Relaxed structures: MgCd2S2Te

In MgCd2S2Te, a fraction x of the Te atoms was replaced by Se. Every composition used one cell of 12 atoms with 2 of these sites, and the atoms and the lattice relaxed.

MgCd2S2Te (Cm), relaxed in HSE06 (VASP):
{"group": "Cm", "cell": {"a": 7.385, "b": 4.264, "c": 10.554, "beta": 90.01}, "sites": [["Cd", "2a", 0, 0, 0.9774], ["Cd", "2a", 0.3334, 0, 0.6627], ["Mg", "2a", 0.1666, 0.5, 0.3592], ["S", "2a", 0, 0, 0.7366], ["S", "2a", 0.3333, 0, 0.4195], ["Te", "2a", 0.1667, 0.5, 0.0945]]}

MgCd2S2Te (Cm), relaxed in PBEsol (VASP):
{"group": "Cm", "cell": {"a": 7.334, "b": 4.239, "c": 10.451, "beta": 90.04}, "sites": [["Cd", "2a", 0.0001, 0, 0.9765], ["Cd", "2a", 0.3333, 0, 0.6635], ["Mg", "2a", 0.1668, 0.5, 0.3606], ["S", "2a", 0.3334, 0, 0.4199], ["S", "2a", 0.4999, 0.5, 0.7358], ["Te", "2a", 0.1667, 0.5, 0.0937]]}

MgCd2S2Te (Cm), relaxed in r2SCAN (VASP):
{"group": "Cm", "cell": {"a": 7.378, "b": 4.262, "c": 10.544, "beta": 90.04}, "sites": [["Cd", "2a", 0, 0, 0.977], ["Cd", "2a", 0.3334, 0, 0.6629], ["Mg", "2a", 0.1666, 0.5, 0.3598], ["S", "2a", 0.0001, 0, 0.7362], ["S", "2a", 0.3333, 0, 0.4194], ["Te", "2a", 0.1667, 0.5, 0.0947]]}

Mg2Cd4S4TeSe (Cm), relaxed in HSE06 (VASP):
{"group": "Cm", "cell": {"a": 22.03, "b": 4.219, "c": 7.3, "beta": 109.29}, "sites": [["Cd", "2a", 0.3302, 0, 0.9958], ["Cd", "2a", 0.3321, 0.5, 0.4989], ["Cd", "2a", 0.4914, 0.5, 0.0047], ["Cd", "2a", 0.4941, 0, 0.482], ["Mg", "2a", 0.1721, 0, 0.5038], ["Mg", "2a", 0.1798, 0.5, 0.0143], ["S", "2a", 0.2076, 0, 0.8717], ["S", "2a", 0.2081, 0.5, 0.3771], ["S", "2a", 0.3696, 0.5, 0.8715], ["S", "2a", 0.3711, 0, 0.3685], ["Se", "2a", 0.0469, 0, 0.3814], ["Te", "2a", 0.0471, 0.5, 0.8802]]}

Mg2Cd4S4TeSe (Cm), relaxed in PBEsol (VASP):
{"group": "Cm", "cell": {"a": 21.833, "b": 4.195, "c": 7.25, "beta": 109.31}, "sites": [["Cd", "2a", 0.3305, 0, 0.996], ["Cd", "2a", 0.3324, 0.5, 0.4995], ["Cd", "2a", 0.491, 0.5, 0.0042], ["Cd", "2a", 0.4934, 0, 0.4816], ["Mg", "2a", 0.1724, 0, 0.5038], ["Mg", "2a", 0.1808, 0.5, 0.0151], ["S", "2a", 0.2078, 0, 0.8714], ["S", "2a", 0.2085, 0.5, 0.3778], ["S", "2a", 0.3693, 0.5, 0.8713], ["S", "2a", 0.3707, 0, 0.3682], ["Se", "2a", 0.0462, 0, 0.3812], ["Te", "2a", 0.0469, 0.5, 0.88]]}

MgCd2S2Se (Cm), relaxed in HSE06 (VASP):
{"group": "Cm", "cell": {"a": 7.221, "b": 4.168, "c": 10.246, "beta": 90.0}, "sites": [["Cd", "2a", 0.1666, 0.5, 0.6617], ["Cd", "2a", 0.5, 0.5, 0.9934], ["Mg", "2a", 0.3334, 0, 0.3444], ["S", "2a", 0.1667, 0.5, 0.4121], ["S", "2a", 0.5, 0.5, 0.745], ["Se", "2a", 0.3333, 0, 0.0934]]}

MgCd2S2Se (Cm), relaxed in PBEsol (VASP):
{"group": "Cm", "cell": {"a": 7.174, "b": 4.144, "c": 10.159, "beta": 90.02}, "sites": [["Cd", "2a", 0.3334, 0, 0.6624], ["Cd", "2a", 0.4998, 0.5, 0.9924], ["Mg", "2a", 0.1668, 0.5, 0.3455], ["S", "2a", 0.0001, 0, 0.7444], ["S", "2a", 0.3334, 0, 0.4129], ["Se", "2a", 0.1665, 0.5, 0.0924]]}

MgCd2S2Se (Cm), relaxed in r2SCAN (VASP):
{"group": "Cm", "cell": {"a": 7.209, "b": 4.164, "c": 10.241, "beta": 90.01}, "sites": [["Cd", "2a", 0.3334, 0, 0.6616], ["Cd", "2a", 0.5, 0.5, 0.993], ["Mg", "2a", 0.1667, 0.5, 0.3447], ["S", "2a", 0, 0, 0.7449], ["S", "2a", 0.3333, 0, 0.4119], ["Se", "2a", 0.1666, 0.5, 0.0939]]}
